Relaxed structures: TiMo4

Hydrostatic pressure was applied to TiMo4. The atoms and the lattice relaxed at each pressure.

TiMo4 (R-3m), unstable to distortion according to a learned potential, relaxed in PBEsol (VASP):
{"group": "R-3m", "cell": {"a": 2.972, "c": 30.906}, "sites": [["Mo", "6c", 0, 0, 0.0986], ["Mo", "6c", 0, 0, 0.2996], ["Ti", "3b", 0, 0, 0.5]]}

TiMo4 (R-3m), unstable to distortion according to a learned potential, relaxed in r2SCAN (VASP):
{"group": "R-3m", "cell": {"a": 3.002, "c": 31.114}, "sites": [["Mo", "6c", 0, 0, 0.098], ["Mo", "6c", 0, 0, 0.2997], ["Ti", "3b", 0, 0, 0.5]]}

TiMo4 (R-3m), at 2 GPa, relaxed in PBEsol (VASP):
{"group": "R-3m", "cell": {"a": 2.962, "c": 30.833}, "sites": [["Mo", "6c", 0, 0, 0.0988], ["Mo", "6c", 0, 0, 0.2996], ["Ti", "3b", 0, 0, 0.5]]}

TiMo4 (R-3m), at 2 GPa, relaxed in r2SCAN (VASP):
{"group": "R-3m", "cell": {"a": 2.992, "c": 31.024}, "sites": [["Mo", "6c", 0, 0, 0.0982], ["Mo", "6c", 0, 0, 0.2997], ["Ti", "3b", 0, 0, 0.5]]}

TiMo4 (R-3m), at 4 GPa, relaxed in PBEsol (VASP):
{"group": "R-3m", "cell": {"a": 2.952, "c": 30.764}, "sites": [["Mo", "6c", 0, 0, 0.0989], ["Mo", "6c", 0, 0, 0.2996], ["Ti", "3b", 0, 0, 0.5]]}

TiMo4 (R-3m), at 4 GPa, relaxed in r2SCAN (VASP):
{"group": "R-3m", "cell": {"a": 2.982, "c": 30.944}, "sites": [["Mo", "6c", 0, 0, 0.0983], ["Mo", "6c", 0, 0, 0.2997], ["Ti", "3b", 0, 0, 0.5]]}

TiMo4 (R-3m), at 6 GPa, relaxed in PBEsol (VASP):
{"group": "R-3m", "cell": {"a": 2.943, "c": 30.698}, "sites": [["Mo", "6c", 0, 0, 0.099], ["Mo", "6c", 0, 0, 0.2996], ["Ti", "3b", 0, 0, 0.5]]}

TiMo4 (R-3m), at 6 GPa, relaxed in r2SCAN (VASP):
{"group": "R-3m", "cell": {"a": 2.973, "c": 30.866}, "sites": [["Mo", "6c", 0, 0, 0.0984], ["Mo", "6c", 0, 0, 0.2997], ["Ti", "3b", 0, 0, 0.5]]}
